Nb3WS8 (R3m)

This crystal was modelled from MoS2 (R3m) by replacing 75% of the Mo by Nb in an ordered pattern, then replacing Mo by W.

The DFT code relaxed the cell in r2SCAN+D3(BJ), with the DFT code's soft PAW datasets, plane waves to 500 eV, Gaussian smearing of 0.1 eV. A copy was also relaxed with the hybrid HSE06+D3(BJ) and rVV10.

Computing times, on virtual CPUs of a shared AMD EPYC server
Method | k-points | One run
r2SCAN+D3(BJ) | 6×6×6 | 72 s on 1 CPU
rVV10 | 6×6×6 | 48 s on 1 CPU
r2SCAN | 6×6×6 | 47 s on 1 CPU
HSE06+D3(BJ) | 6×6×6 | 84 s on 8 CPUs
One run is the wall time to compute the 12-atom cell from scratch, at fixed geometry with those k-points, plus any analysis of its bands, orbitals and charges, which differs between methods.

The formation energy's elemental references include the S8 molecule. HSE06+D3(BJ): In tests on layered crystals, this functional made a layer's own lattice about 1% too small, and put the layers about 3% too close. HSE06+D3(BJ) tends to make a metal's bands too wide and its moments too large, so a GGA is often nearer to measurement. The density of states is a broadened average over interpolated bands, and can be 20% or more from the value at the Fermi level itself.

The crystal is trigonal (R3m). Its primitive cell in POSCAR format:
Nb3WS8
1.0
-6.5881 0 0
-3.294 -5.7055 0
0 -3.8036 6.0529
S W Nb
8 1 3
Direct
0.2446 0.5109 0.7337
0.2447 0.0039 0.7476
0.7514 0.4971 0.7476
0.7514 0.0039 0.7476
0.9197 0.1605 0.2527
0.9197 0.6671 0.2527
0.4224 0.1553 0.2671
0.4132 0.6671 0.2527
0 0 0.9999
0.0118 0.4943 0.9997
0.494 0.0121 0.9997
0.494 0.4943 0.9997

Method | Formation energy (eV/atom) | Volume per atom (Å³) | Bulk modulus (GPa) | Density of states within 0.4 eV of E_F (states/eV per atom)
r2SCAN+D3(BJ) | −1.207 | 18.96 | n/a | 0.53
HSE06+D3(BJ) | −1.201 | 17.64 | n/a | 0.38
rVV10 | −1.097 | 19.58 | 54 | 0.62

It has no band gap in r2SCAN+D3(BJ), and the states at the Fermi level are mainly Nb d, S p and W d. It has none in HSE06+D3(BJ) either.

At 0 K, r2SCAN+D3(BJ) finds no imaginary vibration at the zone centre.